Trigonal In3Au3GaSb from first principles

In3Au3GaSb was modelled from Ag3Cu3GaSb (R3m; itself made from Cu3Sn by substitution) by replacing Cu by Au, then replacing Ag by In.

Method
The geometry is from PBE (VASP, 450 eV cutoff) under symmetry constraints. Values from the machine-learned potential MACE-MPA-0 follow a separate relaxation.

Computing times, on virtual CPUs of a shared server
Method | k-points | One run
PBE (VASP) | 10×10×10 | 4 min on 4 CPUs
MACE-MPA-0 | n/a | under 1 s on 1 CPU
One run is the wall time to compute the 8-atom cell from scratch, at fixed geometry with those k-points, plus any analysis of its bands, orbitals and charges, which differs between methods.

An atom moved by 2.0 Å as the cell relaxed, so its bonds may not be those that it was built with. The cell's proportions changed by 67% as it relaxed. The density of states is a broadened average over interpolated bands, and can be 20% or more from the value at the Fermi level itself.

Structure
The crystal is trigonal (R3m). Its primitive cell in extended XYZ format, in Å:
8
Lattice="-2.1515 3.7265 0 2.1515 3.7265 0 -2.1515 -1.2422 -11.9157" pbc="T T T"
Au 0 2.484 -3.24
Au -2.152 3.727 -8.475
Au 0 2.484 -6.256
Ga -2.152 1.242 -7.362
In -2.152 3.727 -4.703
In 0 4.969 -1.872
In -2.152 1.242 -11.848
Sb 0 2.484 -9.865

Properties
Property | Method and value
Formation energy (eV/atom) | PBE gives −0.105, MACE-MPA-0 gives −0.110
Volume per atom (Å³) | PBE gives 23.88, MACE-MPA-0 gives 23.66
Density of states at E_F (states/eV per atom) | PBE gives 0.43

It has no band gap in PBE.

Stability
At 0 K, MACE-MPA-0 finds almost no stiffness against one strain.